Relaxed structures: SrZn2Al2

Films of SrZn2Al2 with (100) faces were cut to different thicknesses. Each has the bulk's composition, and bare surfaces. Indices refer to the conventional cell of the ordered crystal (I4/mmm). The in-plane lattice was held at the bulk's, and all atoms relaxed.

SrZn2Al2 (I4/mmm), relaxed in r2SCAN (VASP):
{"group": "I4/mmm", "cell": {"a": 4.237, "c": 11.327}, "sites": [["Al", "4d", 0, 0.5, 0.25], ["Sr", "2a", 0, 0, 0], ["Zn", "4e", 0, 0, 0.3867]]}

SrZn2Al2 (I4/mmm), relaxed in PBEsol (VASP):
{"group": "I4/mmm", "cell": {"a": 4.208, "c": 11.261}, "sites": [["Al", "4d", 0, 0.5, 0.25], ["Sr", "2a", 0, 0, 0], ["Zn", "4e", 0, 0, 0.3879]]}

The (100) surface of SrZn2Al2 (I4/mmm), 4.2 Å film, relaxed in r2SCAN (VASP):
10
Lattice="11.3258 0 0 0 4.2371 0 0 0 15.1001" pbc="T T F"
Zn 1.22 2.119 6.505
Sr 5.663 2.119 6.524
Zn 10.105 2.119 6.505
Al 2.73 0 6.717
Al 8.595 0 6.717
Al 2.933 2.119 8.383
Al 8.393 2.119 8.383
Sr 0 0 8.576
Zn 4.443 0 8.595
Zn 6.883 0 8.595

The (100) surface of SrZn2Al2 (I4/mmm), 4.2 Å film, relaxed in PBEsol (VASP):
10
Lattice="11.2602 0 0 0 4.2084 0 0 0 15.1001" pbc="T T F"
Zn 1.218 2.104 6.491
Sr 5.63 2.104 6.547
Zn 10.042 2.104 6.491
Al 2.737 0 6.692
Al 8.523 0 6.692
Al 2.893 2.104 8.408
Al 8.367 2.104 8.408
Sr 0 0 8.553
Zn 4.412 0 8.61
Zn 6.849 0 8.61

The (100) surface of SrZn2Al2 (I4/mmm), 6.3 Å film, relaxed in r2SCAN (VASP):
15
Lattice="11.3258 0 0 0 4.2371 0 0 0 17.2001" pbc="T T F"
Sr 5.663 2.119 6.414
Zn 1.263 2.119 6.476
Zn 10.063 2.119 6.476
Al 2.792 0 6.653
Al 8.534 0 6.653
Sr 0 0 8.6
Zn 4.44 0 8.6
Zn 6.886 0 8.6
Al 2.882 2.119 8.6
Al 8.443 2.119 8.6
Al 2.792 0 10.547
Al 8.534 0 10.547
Zn 1.263 2.119 10.724
Zn 10.063 2.119 10.724
Sr 5.663 2.119 10.786

The (100) surface of SrZn2Al2 (I4/mmm), 6.3 Å film, relaxed in PBEsol (VASP):
15
Lattice="11.2602 0 0 0 4.2084 0 0 0 17.2001" pbc="T T F"
Sr 5.63 2.104 6.438
Zn 1.253 2.104 6.474
Zn 10.008 2.104 6.474
Al 2.788 0 6.626
Al 8.472 0 6.626
Sr 0 0 8.6
Zn 4.411 0 8.6
Zn 6.849 0 8.6
Al 2.858 2.104 8.6
Al 8.402 2.104 8.6
Al 2.788 0 10.574
Al 8.472 0 10.574
Zn 1.253 2.104 10.726
Zn 10.008 2.104 10.726
Sr 5.63 2.104 10.762

The (100) surface of SrZn2Al2 (I4/mmm), 8.4 Å film, relaxed in r2SCAN (VASP):
20
Lattice="11.3258 0 0 0 4.2371 0 0 0 19.3002" pbc="T T F"
Zn 1.281 2.119 6.434
Sr 5.663 2.119 6.442
Zn 10.045 2.119 6.434
Al 2.815 0 6.62
Al 8.511 0 6.62
Sr 0 0 8.527
Zn 4.41 0 8.586
Zn 6.916 0 8.586
Al 2.847 2.119 8.596
Al 8.479 2.119 8.596
Al 2.816 0 10.705
Al 8.51 0 10.705
Zn 1.253 2.119 10.714
Zn 10.073 2.119 10.714
Sr 5.663 2.119 10.774
Al 2.848 2.119 12.681
Al 8.478 2.119 12.681
Sr 0 0 12.859
Zn 4.382 0 12.866
Zn 6.944 0 12.866

The (100) surface of SrZn2Al2 (I4/mmm), 8.4 Å film, relaxed in PBEsol (VASP):
20
Lattice="11.2602 0 0 0 4.2084 0 0 0 19.3002" pbc="T T F"
Zn 1.269 2.104 6.431
Zn 9.991 2.104 6.431
Sr 5.63 2.104 6.475
Al 2.81 0 6.618
Al 8.451 0 6.618
Sr 0 0 8.52
Zn 4.393 0 8.602
Zn 6.867 0 8.602
Al 2.828 2.104 8.605
Al 8.433 2.104 8.605
Al 2.802 0 10.696
Al 8.458 0 10.696
Zn 1.237 2.104 10.698
Zn 10.023 2.104 10.698
Sr 5.63 2.104 10.78
Al 2.82 2.104 12.682
Al 8.44 2.104 12.682
Sr 0 0 12.825
Zn 4.361 0 12.869
Zn 6.899 0 12.869
